Relaxed structures: Ta5WMo6

In Ta5WMo6, every Mo atom was replaced by Co, Nb or Ru. Each began in the structure of Ta5WMo6, and the atoms and the lattice relaxed within its symmetry.

Ta5WMo6 (Immm), relaxed in PBEsol:
{"group": "Immm", "cell": {"a": 4.504, "b": 6.37, "c": 13.527}, "sites": [["Mo", "4h", 0, 0.2472, 0.5], ["Mo", "8l", 0, 0.2514, 0.1654], ["Ta", "2a", 0, 0, 0], ["Ta", "4i", 0, 0, 0.3335], ["Ta", "4j", 0, 0.5, 0.3334], ["W", "2d", 0, 0.5, 0]]}

Ta5WMo6 (Immm), relaxed in r2SCAN+rVV10:
{"group": "Immm", "cell": {"a": 4.52, "b": 6.393, "c": 13.573}, "sites": [["Mo", "4h", 0, 0.247, 0.5], ["Mo", "8l", 0, 0.2515, 0.1653], ["Ta", "2a", 0, 0, 0], ["Ta", "4i", 0, 0, 0.3335], ["Ta", "4j", 0, 0.5, 0.3334], ["W", "2d", 0, 0.5, 0]]}

Ta5WMo6 (Immm), relaxed in HSE06:
{"group": "Immm", "cell": {"a": 4.519, "b": 6.393, "c": 13.571}, "sites": [["Mo", "4h", 0, 0.2465, 0.5], ["Mo", "8l", 0, 0.2517, 0.1651], ["Ta", "2a", 0, 0, 0], ["Ta", "4i", 0, 0, 0.3334], ["Ta", "4j", 0, 0.5, 0.3335], ["W", "2d", 0, 0.5, 0]]}

Ta5WMo6 (Immm), relaxed in HSEsol:
{"group": "Immm", "cell": {"a": 4.49, "b": 6.352, "c": 13.487}, "sites": [["Mo", "4h", 0, 0.2467, 0.5], ["Mo", "8l", 0, 0.2516, 0.1652], ["Ta", "2a", 0, 0, 0], ["Ta", "4i", 0, 0, 0.3335], ["Ta", "4j", 0, 0.5, 0.3334], ["W", "2d", 0, 0.5, 0]]}

Ta5WCo6 (Immm), relaxed in PBEsol:
{"group": "Immm", "cell": {"a": 4.198, "b": 6.48, "c": 11.997}, "sites": [["Co", "4h", 0, 0.2975, 0.5], ["Co", "8l", 0, 0.2155, 0.1694], ["Ta", "2a", 0, 0, 0], ["Ta", "4i", 0, 0, 0.3617], ["Ta", "4j", 0, 0.5, 0.312], ["W", "2d", 0, 0.5, 0]]}

Ta5WCo6 (Immm), relaxed in r2SCAN+rVV10 (doubtful: a missing or small moment may come from starting with too little spin, or none):
{"group": "Immm", "cell": {"a": 4.201, "b": 6.51, "c": 11.983}, "sites": [["Co", "4h", 0, 0.298, 0.5], ["Co", "8l", 0, 0.2146, 0.1694], ["Ta", "2a", 0, 0, 0], ["Ta", "4i", 0, 0, 0.3623], ["Ta", "4j", 0, 0.5, 0.3116], ["W", "2d", 0, 0.5, 0]]}

Ta5WCo6 (Immm), relaxed in HSE06 (doubtful: a missing or small moment may come from starting with too little spin, or none):
{"group": "Immm", "cell": {"a": 4.197, "b": 6.553, "c": 11.941}, "sites": [["Co", "4h", 0, 0.3011, 0.5], ["Co", "8l", 0, 0.2114, 0.1704], ["Ta", "2a", 0, 0, 0], ["Ta", "4i", 0, 0, 0.3646], ["Ta", "4j", 0, 0.5, 0.3111], ["W", "2d", 0, 0.5, 0]]}

Ta5WCo6 (Immm), relaxed in HSEsol (doubtful: a missing or small moment may come from starting with too little spin, or none):
{"group": "Immm", "cell": {"a": 4.167, "b": 6.493, "c": 11.857}, "sites": [["Co", "4h", 0, 0.3011, 0.5], ["Co", "8l", 0, 0.2116, 0.1702], ["Ta", "2a", 0, 0, 0], ["Ta", "4i", 0, 0, 0.3644], ["Ta", "4j", 0, 0.5, 0.311], ["W", "2d", 0, 0.5, 0]]}

Ta5WNb6 (Immm), relaxed in PBEsol:
{"group": "Immm", "cell": {"a": 4.608, "b": 6.537, "c": 13.858}, "sites": [["Nb", "4h", 0, 0.2447, 0.5], ["Nb", "8l", 0, 0.2527, 0.1643], ["Ta", "2a", 0, 0, 0], ["Ta", "4i", 0, 0, 0.3316], ["Ta", "4j", 0, 0.5, 0.334], ["W", "2d", 0, 0.5, 0]]}

Ta5WNb6 (Immm), relaxed in r2SCAN+rVV10:
{"group": "Immm", "cell": {"a": 4.631, "b": 6.574, "c": 13.93}, "sites": [["Nb", "4h", 0, 0.244, 0.5], ["Nb", "8l", 0, 0.253, 0.1639], ["Ta", "2a", 0, 0, 0], ["Ta", "4i", 0, 0, 0.3309], ["Ta", "4j", 0, 0.5, 0.334], ["W", "2d", 0, 0.5, 0]]}

Ta5WNb6 (Immm), relaxed in HSE06:
{"group": "Immm", "cell": {"a": 4.631, "b": 6.586, "c": 13.969}, "sites": [["Nb", "4h", 0, 0.2427, 0.5], ["Nb", "8l", 0, 0.2533, 0.1629], ["Ta", "2a", 0, 0, 0], ["Ta", "4i", 0, 0, 0.3295], ["Ta", "4j", 0, 0.5, 0.3337], ["W", "2d", 0, 0.5, 0]]}

Ta5WNb6 (Immm), relaxed in HSEsol:
{"group": "Immm", "cell": {"a": 4.599, "b": 6.541, "c": 13.86}, "sites": [["Nb", "4h", 0, 0.2432, 0.5], ["Nb", "8l", 0, 0.2532, 0.1632], ["Ta", "2a", 0, 0, 0], ["Ta", "4i", 0, 0, 0.33], ["Ta", "4j", 0, 0.5, 0.3339], ["W", "2d", 0, 0.5, 0]]}

Ta5WRu6 (Immm), relaxed in PBEsol:
{"group": "Immm", "cell": {"a": 4.261, "b": 6.908, "c": 12.513}, "sites": [["Ru", "4h", 0, 0.2853, 0.5], ["Ru", "8l", 0, 0.2289, 0.1667], ["Ta", "2a", 0, 0, 0], ["Ta", "4i", 0, 0, 0.3594], ["Ta", "4j", 0, 0.5, 0.3157], ["W", "2d", 0, 0.5, 0]]}

Ta5WRu6 (Immm), relaxed in r2SCAN+rVV10:
{"group": "Immm", "cell": {"a": 4.278, "b": 6.912, "c": 12.542}, "sites": [["Ru", "4h", 0, 0.2859, 0.5], ["Ru", "8l", 0, 0.2284, 0.1668], ["Ta", "2a", 0, 0, 0], ["Ta", "4i", 0, 0, 0.3598], ["Ta", "4j", 0, 0.5, 0.3161], ["W", "2d", 0, 0.5, 0]]}

Ta5WRu6 (Immm), relaxed in HSE06:
{"group": "Immm", "cell": {"a": 4.282, "b": 6.906, "c": 12.545}, "sites": [["Ru", "4h", 0, 0.2869, 0.5], ["Ru", "8l", 0, 0.2274, 0.1668], ["Ta", "2a", 0, 0, 0], ["Ta", "4i", 0, 0, 0.3611], ["Ta", "4j", 0, 0.5, 0.3164], ["W", "2d", 0, 0.5, 0]]}

Ta5WRu6 (Immm), relaxed in HSEsol:
{"group": "Immm", "cell": {"a": 4.254, "b": 6.864, "c": 12.462}, "sites": [["Ru", "4h", 0, 0.2868, 0.5], ["Ru", "8l", 0, 0.2274, 0.1668], ["Ta", "2a", 0, 0, 0], ["Ta", "4i", 0, 0, 0.3609], ["Ta", "4j", 0, 0.5, 0.3162], ["W", "2d", 0, 0.5, 0]]}

Ta5WCo6 (Immm), held on the lattice of Ta5WMo6, spin-polarized, relaxed in r2SCAN:
{"group": "Immm", "cell": {"a": 4.531, "b": 6.41, "c": 13.609}, "sites": [["Co", "4h", 0, 0.2501, 0.5], ["Co", "8l", 0, 0.2506, 0.1656], ["Ta", "2a", 0, 0, 0], ["Ta", "4i", 0, 0, 0.3369], ["Ta", "4j", 0, 0.5, 0.3319], ["W", "2d", 0, 0.5, 0]]}

Ta5WCo6 (Immm), held on the lattice of Ta5WMo6, spin-polarized, relaxed in PBEsol:
{"group": "Immm", "cell": {"a": 4.504, "b": 6.37, "c": 13.527}, "sites": [["Co", "4h", 0, 0.2567, 0.5], ["Co", "8l", 0, 0.2483, 0.1661], ["Ta", "2a", 0, 0, 0], ["Ta", "4i", 0, 0, 0.3399], ["Ta", "4j", 0, 0.5, 0.3307], ["W", "2d", 0, 0.5, 0]]}

Ta5WCo6 (Immm), held on the lattice of Ta5WMo6, spin-polarized, relaxed in r2SCAN+rVV10:
{"group": "Immm", "cell": {"a": 4.52, "b": 6.393, "c": 13.574}, "sites": [["Co", "4h", 0, 0.25, 0.5], ["Co", "8l", 0, 0.2506, 0.1656], ["Ta", "2a", 0, 0, 0], ["Ta", "4i", 0, 0, 0.3369], ["Ta", "4j", 0, 0.5, 0.332], ["W", "2d", 0, 0.5, 0]]}

Ta5WCo6 (Immm), held on the lattice of Ta5WMo6, spin-polarized, relaxed in HSE06:
{"group": "Immm", "cell": {"a": 4.519, "b": 6.393, "c": 13.571}, "sites": [["Co", "4h", 0, 0.2512, 0.5], ["Co", "8l", 0, 0.2502, 0.166], ["Ta", "2a", 0, 0, 0], ["Ta", "4i", 0, 0, 0.3378], ["Ta", "4j", 0, 0.5, 0.3317], ["W", "2d", 0, 0.5, 0]]}

Ta5WCo6 (Immm), held on the lattice of Ta5WMo6, spin-polarized, relaxed in HSEsol:
{"group": "Immm", "cell": {"a": 4.49, "b": 6.353, "c": 13.486}, "sites": [["Co", "4h", 0, 0.2511, 0.5], ["Co", "8l", 0, 0.2502, 0.1659], ["Ta", "2a", 0, 0, 0], ["Ta", "4i", 0, 0, 0.3377], ["Ta", "4j", 0, 0.5, 0.3316], ["W", "2d", 0, 0.5, 0]]}
